Computed properties of Ta2TiV2N5 (P3m1)

This crystal was modelled from Ta2NbV2N5 (P3m1; itself made from TaN by substitution) by replacing Nb by Ti.

PBEsol: plane-wave DFT (VASP), gave the structure
PET-OMat-S: machine-learned potential, relaxed for itself

Computing times, on virtual CPUs of a shared server
Method | k-points | One run
PBEsol (VASP) | 13×13×2 | 4.5 min on 1 CPU
SCAN (VASP) | 13×13×2 | 5.5 min on 2 CPUs
PET-OMat-S | n/a | under 1 s on 1 CPU
One run is the wall time to compute the 10-atom cell from scratch, at fixed geometry with those k-points, plus any analysis of its bands, orbitals and charges, which differs between methods.

The density of states is a broadened average over interpolated bands, and can be 20% or more from the value at the Fermi level itself.

Property | PBEsol | PET-OMat-S
Formation energy (eV/atom) | −1.382 | −1.241
Volume per atom (Å³) | 9.57 | 9.82
Bulk modulus (GPa) | n/a | 311
Density of states at E_F (states/eV per atom) | 0.31 | n/a

It has no band gap in PBEsol, and the states at the Fermi level are mainly Ti d and V d.

At 0 K, PET-OMat-S finds no imaginary vibration in a supercell of 40 atoms.

The crystal is trigonal (P3m1). Its primitive cell in POSCAR format:
Ta2TiV2N5
1.0
2.8444 0 0
-1.4222 2.4633 0
0 0 13.6647
N V Ti Ta
5 2 1 2
Direct
0.6667 0.3333 0.0039
0.6667 0.3333 0.205
0.6667 0.3333 0.3928
0.6667 0.3333 0.6047
0.6667 0.3333 0.7936
0 0 0.297
0 0 0.6994
0 0 0.1048
0 0 0.4983
0 0 0.9004